Relaxed structures from a DFT study of Ga on Be's site in BeO (P63mc)

They can include metastable forms and reference structures, such as a clean host or a free molecule. Learned potentials proposed many of the starting structures, and made any amorphous part.

A periodic cell (Be111GaO112, atomic moments summing to 0.8 μB), relaxed in r2SCAN:
224
Lattice="-1.3454 11.6517 -4.3705 -9.4179 6.991 4.3705 9.4179 -2.3303 8.741" pbc="T T T"
O -1.345 8.551 -2.723
O -2.698 10.878 -2.714
O 0.006 10.877 -2.72
O -4.041 13.202 -2.714
Be -1.345 10.105 -2.183
Be -2.734 12.409 -2.088
O -0.023 3.37 -0.653
O -1.373 5.494 -0.538
O -2.696 7.786 -0.537
O 0.001 7.782 -0.535
O -4.041 10.096 -0.533
O -1.346 10.106 -0.529
O 1.35 10.097 -0.533
O -5.387 12.426 -0.532
O -2.732 12.406 -0.459
O -6.715 14.743 -0.535
Ga 0.064 1.564 0.032
Be -1.377 3.96 -0.007
Be -2.705 6.242 0
Be -0.001 6.235 -0.004
Be -4.039 8.549 -0.002
Be 1.35 8.549 0
Be -1.345 8.553 0
Be -5.381 10.876 0
Be -2.699 10.862 0.029
Be 0.006 10.865 0.024
Be -6.726 13.2 -0.001
Be -4.052 13.205 0.03
Be -1.349 13.205 0.005
Be -8.056 15.508 0.001
Be -5.376 15.531 0
Be -9.363 17.802 -0.014
O -5.379 6.212 1.649
O -4.027 8.546 1.648
O -6.697 8.557 1.608
O -8.053 10.892 1.617
O 2.686 10.877 1.649
O -9.42 13.209 1.648
O -6.723 13.21 1.65
O -4.033 3.882 1.65
O -1.343 3.892 1.654
O 1.336 3.889 1.656
O -2.693 6.221 1.653
O 0 6.219 1.65
O 2.693 6.218 1.654
O -1.342 8.545 1.651
O 1.348 8.546 1.652
O 4.037 8.547 1.652
O -5.376 10.879 1.651
O -2.69 10.867 1.67
O -0.001 10.867 1.667
O -4.044 13.211 1.671
O -1.347 13.204 1.661
O -8.07 15.531 1.653
O -5.382 15.537 1.651
O -0.031 1.554 2.012
Be -2.687 3.107 2.19
Be 2.683 3.102 2.185
Be -4.032 5.436 2.185
Be -1.347 5.448 2.188
Be 1.346 5.445 2.189
Be 4.033 5.432 2.184
Be -5.365 7.767 2.18
Be -2.685 7.772 2.187
Be 0.002 7.771 2.185
Be 2.691 7.77 2.187
Be -6.722 10.101 2.168
Be -4.035 10.096 2.191
Be -1.345 10.094 2.197
Be 1.344 10.097 2.19
Be 4.026 10.101 2.181
Be -8.067 12.442 2.181
Be -5.384 12.429 2.192
Be -2.692 12.428 2.19
Be -0.001 12.428 2.188
Be -9.418 14.764 2.184
Be -6.724 14.761 2.187
Be -4.041 14.762 2.195
Be -8.067 17.086 2.187
Be 1.365 0.762 2.267
Be -0.006 3.143 2.276
O -7.813 7.6 3.686
O 4.043 0.778 3.838
O -2.684 3.104 3.844
O 2.685 3.103 3.84
O 5.38 3.108 3.834
O -6.688 5.378 3.832
O -4.022 5.43 3.835
O -1.344 5.444 3.839
O 1.347 5.443 3.84
O 4.03 5.427 3.834
O 5.362 7.735 3.833
O -5.321 7.764 3.834
O -2.673 7.77 3.837
O 0.003 7.768 3.836
O 2.686 7.766 3.836
O -6.729 10.096 3.825
O -4.034 10.099 3.84
O -1.347 10.097 3.844
O 1.336 10.097 3.838
O 3.996 10.098 3.834
O -5.381 12.429 3.841
O -2.691 12.428 3.84
O 0 12.428 3.839
O -8.051 12.475 3.835
O -6.719 14.771 3.837
O -4.04 14.759 3.839
O 1.375 0.758 3.898
O -0.001 3.148 3.906
Be 4.037 -0.774 4.37
Be 2.702 1.552 4.392
Be 5.383 1.556 4.367
Be -1.352 3.898 4.397
Be 1.352 3.896 4.395
Be 4.032 3.878 4.367
Be -5.363 6.202 4.364
Be -2.685 6.217 4.37
Be 0.001 6.217 4.373
Be 2.69 6.214 4.369
Be 5.372 6.198 4.368
Be -6.662 8.526 4.357
Be -4.011 8.545 4.371
Be -1.337 8.545 4.373
Be 1.343 8.544 4.369
Be 4.026 8.54 4.366
Be 6.694 8.502 4.368
Be -8.057 10.932 4.363
Be -5.381 10.874 4.368
Be -2.692 10.877 4.372
Be -0.004 10.875 4.371
Be 2.672 10.875 4.372
Be 5.322 10.871 4.368
Be -6.715 13.225 4.373
Be -4.036 13.203 4.371
Be -1.345 13.203 4.367
Be -5.379 15.543 4.371
Be -2.69 15.528 4.357
O 6.711 -0.766 5.997
O 2.696 1.556 6.035
O 5.378 1.559 6.02
O -1.353 3.891 6.039
O 1.353 3.89 6.037
O 4.037 3.884 6.017
O 6.721 3.894 6.015
O -5.378 6.213 6.018
O -2.689 6.217 6.022
O 0.001 6.215 6.024
O 2.692 6.215 6.019
O 5.379 6.214 6.018
O -6.727 8.535 6.024
O -4.033 8.547 6.021
O -1.343 8.545 6.022
O 1.345 8.545 6.019
O 4.036 8.546 6.017
O -5.388 10.87 6.019
O -2.694 10.874 6.021
O -0.002 10.875 6.019
O 2.688 10.872 6.021
O -4.04 13.198 6.02
O -1.346 13.198 6.019
O 1.351 13.194 6.016
O -2.692 15.518 5.998
Be 6.723 0.784 6.542
Be 8.063 3.124 6.548
Be 4.038 5.435 6.55
Be 2.692 7.769 6.546
Be -1.343 14.752 6.54
Be 4.037 0.778 6.559
Be -0.001 3.106 6.552
Be 2.697 3.107 6.559
Be 5.38 3.112 6.553
Be -4.035 5.438 6.552
Be -1.345 5.442 6.561
Be 1.347 5.441 6.559
Be 6.725 5.445 6.553
Be -5.375 7.765 6.557
Be -2.691 7.77 6.55
Be 0.001 7.768 6.554
Be 5.376 7.763 6.557
Be -4.039 10.097 6.554
Be -1.347 10.101 6.55
Be 1.342 10.099 6.551
Be 4.028 10.096 6.559
Be -2.692 12.426 6.553
Be 0.002 12.425 6.553
Be 2.695 12.423 6.555
Be -4.041 14.748 6.551
O 7.898 -1.646 8.123
O 4.037 0.776 8.209
O 6.727 0.782 8.202
O -0.002 3.102 8.196
O 2.697 3.104 8.201
O 5.38 3.112 8.206
O -4.037 5.44 8.201
O -1.343 5.442 8.212
O 1.346 5.44 8.209
O 4.041 5.435 8.196
O -2.694 7.772 8.194
O 0.001 7.769 8.206
O 2.696 7.772 8.189
O -1.347 10.104 8.197
O 1.343 10.102 8.198
O -2.691 12.427 8.204
O 0.002 12.424 8.205
O -1.342 14.758 8.199
Be 2.692 1.551 8.738
Be 5.378 1.559 8.74
Be 1.347 3.87 8.718
Be 4.035 3.885 8.738
Be -2.698 6.222 8.727
Be 0.002 6.217 8.742
Be 2.705 6.221 8.718
Be -1.355 8.553 8.72
Be 1.355 8.551 8.72
Be -2.693 10.876 8.736
Be -0.002 10.874 8.736
Be -1.344 13.201 8.737
O 1.35 3.849 10.348
O 0.007 6.216 10.416
O -1.367 8.564 10.355
Be 1.41 5.398 10.845
Be 2.701 3.09 10.918
Be -1.384 5.416 10.873
Be -0.002 7.832 10.857

A periodic cell (Be51GaO52, charge +1), relaxed in HSE06:
104
Lattice="6.7271 6.991 0 -2.6908 9.3213 0 4.0363 2.3303 8.741" pbc="T T T"
Be 1.387 3.949 0.005
Be 5.336 6.145 0.005
Be 2.688 6.22 0.001
Be -1.311 8.475 0.004
Be 3.957 8.55 0.004
Be 0.081 10.87 0.005
Be 2.705 10.88 0.001
Be 5.343 10.948 0.004
Be 1.341 13.189 0.002
Be 4.024 13.215 0.001
O 1.342 3.882 1.65
O -0.001 6.215 1.647
O -1.346 8.548 1.647
O 1.343 8.545 1.647
O 4.038 8.544 1.646
O 5.387 10.878 1.647
O 4.032 3.879 1.653
O 2.691 6.215 1.651
O 5.375 6.217 1.65
O -0.002 10.87 1.65
O 2.696 10.876 1.65
O 4.032 13.21 1.65
O 6.726 8.545 1.79
Be 2.693 3.106 2.193
Be 1.345 5.447 2.187
Be 4.026 5.429 2.191
Be 5.336 7.745 2.246
Be 0.006 7.763 2.189
Be 2.682 7.767 2.188
Be -1.304 10.071 2.246
Be 1.356 10.093 2.186
Be 4.036 10.101 2.189
Be 6.725 10.149 2.246
Be 2.69 12.429 2.188
Be 5.38 12.44 2.187
Be 4.034 14.757 2.188
O 2.69 3.106 3.845
O 1.344 5.44 3.828
O 4.035 5.432 3.843
O -0.001 7.766 3.833
O 2.689 7.771 3.83
O 1.346 10.096 3.828
O 4.04 10.096 3.831
O 2.688 12.429 3.842
O 5.382 12.429 3.83
O 4.037 14.761 3.83
O 5.371 7.763 3.857
O 8.08 7.759 3.858
O 6.725 10.109 3.857
Be 1.342 3.895 4.369
Be 4.036 3.882 4.365
Be 2.683 6.222 4.356
Be 5.387 6.21 4.369
Be 1.342 8.544 4.366
Be 4.027 8.547 4.378
Be 6.726 8.546 4.381
Be 0.006 10.866 4.369
Be 2.691 10.865 4.355
Be 5.373 10.882 4.378
Be 4.043 13.209 4.355
Be 6.727 13.207 4.366
Be 5.384 15.525 4.38
O 2.682 6.227 6.003
O 5.392 6.22 6.01
O 1.34 8.549 6.017
O 4.034 8.543 6.022
O 6.729 8.548 6.023
O 9.414 8.533 6.01
O 2.691 10.861 6.003
O 5.375 10.878 6.022
O 8.061 10.883 6.01
O 4.049 13.207 6.003
O 6.731 13.207 6.017
O 5.379 15.527 6.024
O 4.035 3.884 6.066
Be 2.644 3.081 6.487
Be 4.035 5.491 6.484
Be 2.682 7.782 6.546
Be 5.385 7.777 6.548
Be 8.064 7.754 6.549
Be 1.343 10.094 6.544
Be 4.039 10.089 6.548
Be 6.714 10.1 6.548
Be 2.737 12.4 6.481
Be 5.396 12.429 6.547
Be 8.071 12.436 6.543
Be 4.04 14.755 6.546
Be 6.727 14.758 6.553
O 6.716 5.422 8.208
O 4.036 5.599 8.153
O 8.052 7.738 8.205
O 2.674 7.8 8.203
O 5.393 7.787 8.203
O 9.277 10.017 8.155
O 4.047 10.078 8.202
O 6.703 10.098 8.202
O 2.83 12.346 8.152
O 5.416 12.426 8.204
O 8.089 12.428 8.206
O 6.726 14.759 8.208
O 8.065 17.104 8.207
Ga 4.036 3.884 8.714
Be 4.041 8.544 8.74
Be 5.376 10.87 8.74

A periodic cell (Be51GaO52, net moment 1 μB), relaxed in HSE06:
104
Lattice="6.7271 6.991 0 -2.6908 9.3213 0 4.0363 2.3303 8.741" pbc="T T T"
Ga 0.053 1.551 0.02
O 1.337 3.883 1.649
O 4.029 3.876 1.645
O -0.001 6.213 1.642
O 2.691 6.215 1.645
O 5.37 6.219 1.648
O 1.342 8.544 1.64
O 4.033 8.543 1.645
O -1.343 8.55 1.64
O -0.003 10.865 1.646
O 2.699 10.877 1.645
O 5.386 10.882 1.643
O 4.03 13.215 1.644
O 6.698 8.548 2.003
Be 2.683 3.1 2.18
Be 1.344 5.441 2.175
Be 4.029 5.43 2.18
Be 0 7.766 2.176
Be 2.684 7.77 2.176
Be 1.35 10.095 2.172
Be 4.043 10.097 2.178
Be 2.688 12.43 2.177
Be 5.379 12.436 2.175
Be 4.034 14.769 2.174
Be 5.337 7.75 2.273
Be -1.329 10.084 2.26
Be 6.72 10.134 2.269
O 2.688 3.104 3.836
O 1.344 5.445 3.817
O 4.031 5.427 3.832
O 0 7.763 3.825
O 2.682 7.773 3.821
O 1.349 10.092 3.815
O 4.044 10.094 3.824
O 2.69 12.428 3.827
O 5.383 12.433 3.819
O 4.039 14.766 3.818
O 5.339 7.748 3.896
O 8.1 7.746 3.887
O 6.723 10.14 3.894
Be 2.681 6.223 4.345
Be 2.693 10.86 4.338
Be 4.046 13.214 4.339
Be 1.345 3.903 4.372
Be 4.034 3.879 4.363
Be 5.381 6.203 4.371
Be 1.34 8.543 4.359
Be 4.018 8.544 4.385
Be 6.723 8.546 4.359
Be 0.012 10.865 4.37
Be 5.371 10.889 4.383
Be 6.728 13.206 4.359
Be 5.388 15.523 4.38
O 4.042 3.883 6.038
O 2.674 6.231 5.979
O 5.401 6.215 5.998
O 1.338 8.546 6.009
O 4.031 8.541 6.025
O 6.73 8.549 6.017
O 9.421 8.532 6.001
O 2.691 10.843 5.969
O 5.371 10.88 6.025
O 8.064 10.892 6.002
O 4.062 13.215 5.97
O 6.732 13.207 6.009
O 5.383 15.527 6.022
Be 2.652 3.086 6.503
Be 4.032 5.493 6.487
Be 2.681 7.778 6.547
Be 5.389 7.771 6.546
Be 8.068 7.76 6.545
Be 1.345 10.097 6.537
Be 6.721 10.101 6.545
Be 2.752 12.39 6.464
Be 5.393 12.432 6.547
Be 8.075 12.437 6.54
Be 4.04 14.75 6.541
Be 6.728 14.757 6.55
Be 4.035 10.09 6.55
O 2.943 12.271 8.049
O 4.018 5.679 8.089
O 9.239 10.003 8.117
O 6.721 5.42 8.196
O 8.053 7.729 8.2
O 2.661 7.814 8.199
O 5.408 7.791 8.2
O 4.06 10.049 8.2
O 6.696 10.103 8.198
O 5.443 12.431 8.2
O 8.089 12.434 8.197
O 6.728 14.761 8.202
O 8.066 17.104 8.195
Be 5.398 6.259 8.727
Be 4.045 8.531 8.732
Be 9.376 8.506 8.73
Be 6.731 8.553 8.731
Be 2.737 10.819 8.72
Be 5.376 10.871 8.729
Be 8.016 10.872 8.729
Be 4.1 13.182 8.722
Be 6.751 13.211 8.736
Be 9.394 13.275 8.727
Be 5.372 15.517 8.733
Be 8.057 15.557 8.734

A periodic cell (Be51GaO52, charge -1), relaxed in HSE06:
104
Lattice="6.7271 6.991 0 -2.6908 9.3213 0 4.0363 2.3303 8.741" pbc="T T T"
Ga 0.036 1.544 0.096
O 1.339 3.884 1.646
O 4.029 3.873 1.639
O 0 6.212 1.64
O 2.694 6.217 1.64
O 5.37 6.219 1.645
O -1.34 8.547 1.641
O 1.343 8.544 1.639
O 4.037 8.542 1.641
O 0.004 10.865 1.646
O 2.707 10.876 1.644
O 5.39 10.882 1.642
O 4.03 13.216 1.642
Be 2.678 3.096 2.174
Be 1.347 5.439 2.168
Be 4.031 5.429 2.173
Be -0.001 7.766 2.174
Be 2.689 7.772 2.171
Be 1.353 10.096 2.168
Be 4.055 10.092 2.175
Be 2.689 12.43 2.172
Be 5.38 12.434 2.172
Be 4.034 14.778 2.168
Be 5.342 7.751 2.297
Be -1.33 10.086 2.277
Be 6.723 10.134 2.293
O 6.708 8.55 2.421
O 2.682 3.096 3.831
O 4.02 5.411 3.825
O 1.352 5.46 3.809
O 0.008 7.747 3.825
O 2.667 7.777 3.817
O 1.371 10.088 3.808
O 4.054 10.093 3.824
O 2.692 12.427 3.82
O 5.373 12.452 3.816
O 4.036 14.774 3.812
O 5.25 7.699 3.937
O 8.183 7.694 3.925
O 6.721 10.241 3.936
Be 6.721 8.547 4.151
Be 2.681 6.228 4.339
Be 2.703 10.857 4.333
Be 4.043 13.226 4.333
Be 1.349 3.925 4.381
Be 4.027 3.871 4.357
Be 5.366 6.19 4.38
Be 1.337 8.542 4.357
Be 3.999 8.54 4.402
Be 0.032 10.853 4.376
Be 5.368 10.913 4.4
Be 6.731 13.202 4.358
Be 5.401 15.509 4.394
O 4.04 3.881 6.018
O 2.671 6.238 5.965
O 5.408 6.206 5.994
O 1.335 8.545 6.009
O 4.021 8.547 6.039
O 9.433 8.526 5.993
O 6.732 8.552 6.001
O 2.689 10.84 5.957
O 5.358 10.889 6.038
O 8.069 10.905 5.996
O 4.065 13.22 5.956
O 6.732 13.205 6.01
O 5.384 15.512 6.033
Be 2.65 3.082 6.496
Be 4.034 5.492 6.486
Be 5.403 7.776 6.524
Be 8.059 7.767 6.522
Be 1.345 10.1 6.535
Be 6.724 10.091 6.524
Be 2.75 12.393 6.462
Be 8.081 12.436 6.539
Be 4.035 14.747 6.542
Be 2.68 7.775 6.553
Be 4.028 10.095 6.56
Be 5.387 12.436 6.553
Be 6.727 14.755 6.553
O 4.023 5.721 8.039
O 2.971 12.263 8.003
O 9.183 9.966 8.054
O 6.717 5.416 8.194
O 8.048 7.717 8.195
O 2.655 7.817 8.202
O 5.411 7.798 8.196
O 4.055 10.05 8.206
O 6.686 10.105 8.194
O 5.448 12.436 8.204
O 8.091 12.435 8.192
O 6.731 14.759 8.202
O 8.068 17.104 8.19
Be 5.38 6.251 8.711
Be 4.046 8.532 8.725
Be 9.373 8.522 8.712
Be 6.732 8.553 8.718
Be 2.73 10.851 8.711
Be 5.376 10.872 8.724
Be 8.033 10.859 8.71
Be 4.078 13.174 8.714
Be 6.757 13.208 8.735
Be 9.415 13.258 8.716
Be 5.367 15.513 8.726
Be 8.059 15.562 8.734

A periodic cell (Be51GaO52, charge -2, net moment 1 μB), relaxed in HSE06:
104
Lattice="6.7271 6.991 0 -2.6908 9.3213 0 4.0363 2.3303 8.741" pbc="T T T"
Be 4.125 8.57 0.005
Be 5.409 10.794 0.014
Ga -0.092 1.622 0.22
O 1.333 3.886 1.649
O 4.027 3.876 1.639
O 0.001 6.211 1.645
O 2.691 6.216 1.646
O 5.363 6.228 1.645
O -1.338 8.53 1.641
O 1.332 8.543 1.64
O 2.705 10.881 1.645
O 4.02 13.226 1.642
O 3.988 8.541 1.696
O 0.022 10.871 1.652
O 5.367 10.926 1.699
Be 2.675 3.093 2.17
Be 1.344 5.439 2.167
Be 4.029 5.432 2.17
Be -0.006 7.766 2.17
Be 2.665 7.771 2.182
Be -1.367 10.109 2.171
Be 1.353 10.094 2.164
Be 4.049 10.097 2.192
Be 2.687 12.431 2.168
Be 5.37 12.457 2.182
Be 4.031 14.787 2.158
Be 5.312 7.772 2.298
Be 6.694 10.156 2.299
O 6.68 8.57 2.441
O 2.681 3.097 3.826
O 4.021 5.41 3.821
O 1.351 5.46 3.811
O 0.005 7.75 3.826
O 2.658 7.772 3.832
O 1.371 10.083 3.804
O 4.052 10.095 3.842
O 2.69 12.426 3.815
O 5.369 12.462 3.827
O 4.033 14.777 3.803
O 5.24 7.699 3.941
O 8.176 7.696 3.9
O 6.72 10.254 3.943
Be 6.726 8.548 4.135
Be 2.681 6.225 4.343
Be 2.699 10.854 4.336
Be 4.04 13.232 4.333
Be 1.349 3.925 4.385
Be 4.027 3.869 4.359
Be 5.369 6.193 4.374
Be 1.334 8.538 4.362
Be 3.994 8.538 4.414
Be 0.024 10.842 4.356
Be 5.367 10.918 4.413
Be 6.727 13.207 4.359
Be 5.399 15.522 4.379
O 2.684 10.823 5.944
O 4.069 13.229 5.943
O 4.044 3.879 6.005
O 2.675 6.23 5.961
O 5.426 6.21 5.976
O 1.34 8.531 6.01
O 4.022 8.541 6.047
O 6.74 8.557 6.005
O 5.358 10.892 6.048
O 8.077 10.907 5.993
O 6.727 13.207 6.001
O 5.391 15.514 6.022
O 6.749 17.83 5.968
Be 2.662 3.066 6.484
Be 4.054 5.49 6.477
Be 5.412 7.779 6.53
Be 8.065 7.767 6.52
Be 1.348 10.088 6.531
Be 6.737 10.097 6.549
Be 2.752 12.387 6.463
Be 8.077 12.438 6.537
Be 4.043 14.748 6.535
Be 2.688 7.757 6.58
Be 4.027 10.095 6.576
Be 5.378 12.437 6.568
Be 6.729 14.753 6.554
O 3.033 12.217 7.947
O 4.087 5.774 7.995
O 9.176 9.885 8.008
O 6.731 5.416 8.183
O 8.05 7.702 8.193
O 2.664 7.792 8.216
O 5.433 7.809 8.199
O 4.061 10.035 8.212
O 6.713 10.116 8.204
O 5.446 12.44 8.21
O 8.06 12.458 8.162
O 6.729 14.761 8.202
O 8.074 17.082 8.18
Be 5.404 6.252 8.699
Be 4.045 8.519 8.724
Be 9.389 8.502 8.698
Be 6.747 8.572 8.716
Be 2.72 10.88 8.701
Be 5.39 10.87 8.717
Be 4.024 13.166 8.709
Be 6.749 13.207 8.727
Be 5.368 15.508 8.721
Be 8.077 15.544 8.728

A periodic cell (Be51GaO52, charge -3), relaxed in HSE06:
104
Lattice="6.7271 6.991 0 -2.6908 9.3213 0 4.0363 2.3303 8.741" pbc="T T T"
Be -0.268 10.878 0.042
Be 4.458 8.706 0.128
Be 5.431 10.571 0.098
Ga -0.031 1.72 0.271
O -1.345 8.539 1.621
O 1.329 3.896 1.677
O 4.027 3.884 1.652
O 0 6.219 1.662
O 2.691 6.218 1.66
O 5.366 6.241 1.653
O 1.331 8.543 1.651
O 3.988 8.546 1.741
O 0.059 10.889 1.703
O 2.713 10.879 1.666
O 4.015 13.235 1.655
O 5.366 10.946 1.754
Be -1.396 10.171 1.998
Be 2.679 3.103 2.196
Be 1.341 5.45 2.182
Be 4.028 5.44 2.175
Be -0.01 7.781 2.169
Be 2.662 7.775 2.178
Be 1.359 10.092 2.17
Be 4.05 10.105 2.223
Be 2.687 12.43 2.174
Be 5.368 12.472 2.19
Be 4.032 14.798 2.159
Be 5.295 7.78 2.329
Be 6.684 10.18 2.346
O 6.653 8.584 2.437
O 2.681 3.107 3.847
O 4.02 5.414 3.829
O 1.347 5.463 3.83
O -0.004 7.755 3.831
O 2.653 7.772 3.843
O 1.365 10.075 3.814
O 2.687 12.426 3.823
O 5.369 12.468 3.841
O 4.031 14.779 3.804
O 8.152 7.709 3.931
O 4.05 10.095 3.863
O 5.24 7.697 3.957
O 6.723 10.253 3.969
Be 6.738 8.537 4.147
Be 2.69 10.844 4.337
Be 4.041 13.236 4.34
Be 1.352 3.927 4.416
Be 4.024 3.872 4.37
Be 2.677 6.229 4.358
Be 5.371 6.192 4.381
Be 1.327 8.535 4.374
Be 3.989 8.535 4.432
Be 0.008 10.838 4.36
Be 5.364 10.922 4.436
Be 6.719 13.212 4.378
Be 5.392 15.537 4.383
O 2.67 10.798 5.927
O 4.062 13.232 5.941
O 4.044 3.881 6.008
O 2.672 6.226 5.969
O 5.43 6.209 5.976
O 1.329 8.521 6.018
O 6.734 8.55 6.015
O 8.08 10.9 6.019
O 6.718 13.203 6.012
O 5.385 15.508 6.033
O 6.746 17.826 5.978
O 4.023 8.536 6.056
O 5.348 10.892 6.055
Be 2.747 12.365 6.437
Be 2.67 3.06 6.513
Be 4.055 5.496 6.481
Be 8.058 7.765 6.528
Be 1.339 10.077 6.538
Be 4.038 14.741 6.547
Be 2.687 7.752 6.614
Be 5.412 7.779 6.551
Be 4.024 10.094 6.591
Be 6.732 10.089 6.596
Be 5.358 12.431 6.613
Be 8.069 12.434 6.561
Be 6.721 14.743 6.568
O 3.046 12.132 7.885
O 4.103 5.819 7.984
O 9.232 9.864 8.033
O 6.719 5.423 8.188
O 8.049 7.693 8.203
O 2.664 7.832 8.214
O 5.436 7.802 8.216
O 4.064 10.011 8.221
O 6.671 10.073 8.191
O 5.442 12.426 8.222
O 8.046 12.474 8.164
O 6.72 14.755 8.213
O 8.063 17.066 8.186
Be 5.408 6.261 8.707
Be 4.035 8.504 8.727
Be 9.385 8.487 8.699
Be 6.744 8.589 8.714
Be 2.73 10.836 8.673
Be 5.407 10.871 8.708
Be 6.728 13.187 8.734
Be 5.363 15.495 8.728
Be 8.082 15.527 8.731

A periodic cell (Be51GaO52, charge -4, net moment 1 μB), relaxed in HSE06:
104
Lattice="6.7271 6.991 0 -2.6908 9.3213 0 4.0363 2.3303 8.741" pbc="T T T"
Be 4.508 8.684 0.122
Be 5.48 10.527 0.1
Be -0.542 11.011 0.127
Ga -0.01 1.655 0.375
O 1.357 3.941 1.729
O 4.024 3.868 1.659
O 0.002 6.223 1.665
O 2.696 6.227 1.667
O 5.345 6.198 1.682
O -1.331 8.523 1.671
O 1.334 8.544 1.656
O 3.992 8.557 1.734
O 0.038 10.884 1.725
O 2.718 10.881 1.665
O 4.015 13.233 1.658
O 5.367 10.944 1.752
Be 1.36 10.096 2.147
Be 2.676 3.107 2.209
Be 4.018 5.426 2.181
Be 1.35 5.469 2.186
Be 0.003 7.771 2.174
Be 2.673 7.782 2.167
Be -1.35 10.113 2.178
Be 4.051 10.108 2.222
Be 2.687 12.429 2.171
Be 5.372 12.471 2.183
Be 4.029 14.789 2.167
Be 5.335 7.774 2.256
Be 6.716 10.181 2.308
O 6.698 8.588 2.453
O 4.014 5.411 3.836
O 1.343 5.479 3.829
O 0.008 7.756 3.841
O 2.662 7.782 3.837
O 1.375 10.081 3.811
O 2.69 12.428 3.825
O 5.372 12.472 3.838
O 4.037 14.778 3.812
O 2.682 3.106 3.858
O 5.25 7.704 3.939
O 8.17 7.694 3.921
O 4.049 10.1 3.862
O 6.717 10.258 3.962
Be 6.725 8.548 4.171
Be 2.67 6.239 4.349
Be 2.695 10.85 4.347
Be 4.045 13.235 4.346
Be 1.339 3.94 4.402
Be 4.026 3.872 4.38
Be 5.372 6.2 4.374
Be 1.339 8.541 4.377
Be 4.002 8.535 4.426
Be 0.025 10.838 4.362
Be 5.366 10.924 4.434
Be 6.723 13.216 4.385
Be 5.401 15.522 4.398
O 2.652 6.239 5.94
O 2.674 10.815 5.941
O 4.07 13.236 5.938
O 4.042 3.88 6.008
O 5.437 6.206 5.961
O 1.334 8.534 6.015
O 6.739 8.541 6.003
O 5.342 10.886 6.043
O 8.059 10.923 5.989
O 6.726 13.213 6.011
O 5.392 15.513 6.034
O 6.75 17.82 5.961
O 4.029 8.538 6.053
Be 2.638 3.068 6.488
Be 4.038 5.507 6.461
Be 1.342 10.09 6.545
Be 2.758 12.385 6.466
Be 2.695 7.754 6.623
Be 5.408 7.762 6.575
Be 8.066 7.772 6.556
Be 4.024 10.099 6.608
Be 6.727 10.085 6.604
Be 5.37 12.422 6.632
Be 8.076 12.438 6.562
Be 4.041 14.739 6.555
Be 6.728 14.746 6.573
O 4.034 5.906 7.906
O 9.062 9.85 7.947
O 3.111 12.172 7.903
O 6.723 5.433 8.18
O 8.052 7.676 8.215
O 5.427 7.783 8.229
O 2.649 7.884 8.21
O 4.039 10.027 8.231
O 6.612 10.03 8.18
O 5.555 12.373 8.188
O 8.102 12.462 8.174
O 6.73 14.751 8.213
O 8.05 17.092 8.183
Be 5.339 6.158 8.726
Be 4.033 8.512 8.718
Be 6.733 8.564 8.71
Be 9.403 8.558 8.711
Be 2.696 10.905 8.7
Be 5.399 10.875 8.694
Be 6.762 13.168 8.723
Be 5.358 15.486 8.727
Be 8.076 15.551 8.726

A periodic cell (Be51GaO52, charge -5), relaxed in HSE06:
104
Lattice="6.7271 6.991 0 -2.6908 9.3213 0 4.0363 2.3303 8.741" pbc="T T T"
Be 1.242 3.691 0.001
Be 4.374 8.596 0.044
Be -1.562 8.819 0.045
Be 5.748 6.584 0.101
Be 5.516 10.367 0.106
Be -0.538 11.024 0.103
Ga -0.006 1.556 0.395
O 1.36 3.928 1.735
O 4.023 3.858 1.658
O 0 6.211 1.664
O 2.694 6.222 1.67
O 5.353 6.188 1.731
O -1.32 8.515 1.729
O 1.338 8.541 1.664
O 3.993 8.543 1.734
O 0.03 10.872 1.73
O 2.722 10.877 1.66
O 5.37 10.908 1.728
O 4.018 13.229 1.66
Be 1.362 10.089 2.139
Be 2.679 3.1 2.203
Be 4.02 5.421 2.153
Be 1.348 5.459 2.163
Be 0.008 7.755 2.163
Be 2.672 7.773 2.165
Be 4.053 10.093 2.211
Be 2.688 12.428 2.158
Be 5.377 12.445 2.151
Be 4.036 14.776 2.195
Be 5.344 7.758 2.261
Be -1.322 10.078 2.258
Be 6.727 10.136 2.261
O 6.721 8.546 2.425
O 4.013 5.406 3.831
O 1.34 5.471 3.815
O 0.015 7.747 3.843
O 2.665 7.777 3.833
O 1.381 10.078 3.804
O 2.689 12.425 3.817
O 5.375 12.457 3.822
O 4.041 14.769 3.827
O 2.687 3.1 3.853
O 5.259 7.71 3.943
O 8.177 7.689 3.935
O 4.049 10.096 3.855
O 6.715 10.233 3.941
Be 6.722 8.549 4.212
Be 2.667 6.232 4.337
Be 2.699 10.847 4.347
Be 4.052 13.225 4.337
Be 1.331 3.933 4.378
Be 4.027 3.873 4.379
Be 5.371 6.199 4.374
Be 1.343 8.536 4.377
Be 4.004 8.533 4.43
Be 0.035 10.832 4.367
Be 5.372 10.913 4.425
Be 6.725 13.207 4.378
Be 5.409 15.511 4.41
O 2.639 6.241 5.918
O 2.677 10.822 5.934
O 4.08 13.236 5.917
O 6.758 17.812 5.943
O 4.041 3.879 6.007
O 5.435 6.205 5.957
O 1.331 8.538 6.005
O 4.026 8.541 6.043
O 6.731 8.552 5.993
O 5.352 10.889 6.035
O 8.052 10.929 5.959
O 6.729 13.212 6.004
O 5.395 15.502 6.024
Be 2.625 3.055 6.462
Be 4.026 5.518 6.455
Be 2.771 12.39 6.453
Be 2.699 7.762 6.635
Be 5.396 7.763 6.603
Be 8.061 7.779 6.606
Be 1.341 10.095 6.552
Be 4.024 10.108 6.64
Be 6.735 10.087 6.61
Be 5.371 12.42 6.636
Be 8.08 12.439 6.55
Be 4.042 14.74 6.55
Be 6.73 14.751 6.573
O 3.988 5.967 7.87
O 8.969 9.798 7.876
O 3.181 12.191 7.869
O 6.718 5.404 8.166
O 7.934 7.621 8.174
O 5.4 7.8 8.225
O 2.632 7.952 8.19
O 4.094 10.04 8.222
O 6.651 10.061 8.206
O 5.582 12.378 8.187
O 8.108 12.443 8.166
O 6.73 14.755 8.208
O 8.048 17.11 8.167
Be 4.026 8.543 8.693
Be 6.734 8.536 8.686
Be 5.387 10.872 8.688
Be 6.781 13.178 8.713
Be 5.337 15.503 8.703
Be 8.068 15.591 8.712
